Relaxed structures: In7P5Sb2

In In7P5Sb2, every In atom was replaced by Al or Ga. Each began in the structure of In7P5Sb2, and the atoms and the lattice relaxed within its symmetry.

In7P5Sb2 (R3m), relaxed in optB88-vdW (CP2K):
{"group": "R3m", "cell": {"a": 4.364, "c": 75.169}, "sites": [["In", "3a", 0, 0, 0.0013], ["In", "3a", 0, 0, 0.1455], ["In", "3a", 0, 0, 0.2897], ["In", "3a", 0, 0, 0.4248], ["In", "3a", 0, 0, 0.569], ["In", "3a", 0, 0, 0.713], ["In", "3a", 0, 0, 0.8572], ["P", "3a", 0, 0, 0.0358], ["P", "3a", 0, 0, 0.1799], ["P", "3a", 0, 0, 0.324], ["P", "3a", 0, 0, 0.7476], ["P", "3a", 0, 0, 0.8918], ["Sb", "3a", 0, 0, 0.4631], ["Sb", "3a", 0, 0, 0.6072]]}

Al7P5Sb2 (R3m), relaxed in optB88-vdW (CP2K):
{"group": "R3m", "cell": {"a": 4.03, "c": 69.4}, "sites": [["Al", "3a", 0, 0, 0.0014], ["Al", "3a", 0, 0, 0.1456], ["Al", "3a", 0, 0, 0.2898], ["Al", "3a", 0, 0, 0.4247], ["Al", "3a", 0, 0, 0.5689], ["Al", "3a", 0, 0, 0.713], ["Al", "3a", 0, 0, 0.8572], ["P", "3a", 0, 0, 0.0357], ["P", "3a", 0, 0, 0.1799], ["P", "3a", 0, 0, 0.3241], ["P", "3a", 0, 0, 0.7474], ["P", "3a", 0, 0, 0.8916], ["Sb", "3a", 0, 0, 0.4632], ["Sb", "3a", 0, 0, 0.6074]]}

Ga7P5Sb2 (R3m), relaxed in optB88-vdW (CP2K):
{"group": "R3m", "cell": {"a": 4.055, "c": 69.624}, "sites": [["Ga", "3a", 0, 0, 0.1427], ["Ga", "3a", 0, 0, 0.2873], ["Ga", "3a", 0, 0, 0.4313], ["Ga", "3a", 0, 0, 0.5754], ["Ga", "3a", 0, 0, 0.71], ["Ga", "3a", 0, 0, 0.8539], ["Ga", "3a", 0, 0, 0.9992], ["P", "3a", 0, 0, 0.1082], ["P", "3a", 0, 0, 0.2527], ["P", "3a", 0, 0, 0.6761], ["P", "3a", 0, 0, 0.8198], ["P", "3a", 0, 0, 0.9646], ["Sb", "3a", 0, 0, 0.3925], ["Sb", "3a", 0, 0, 0.5365]]}
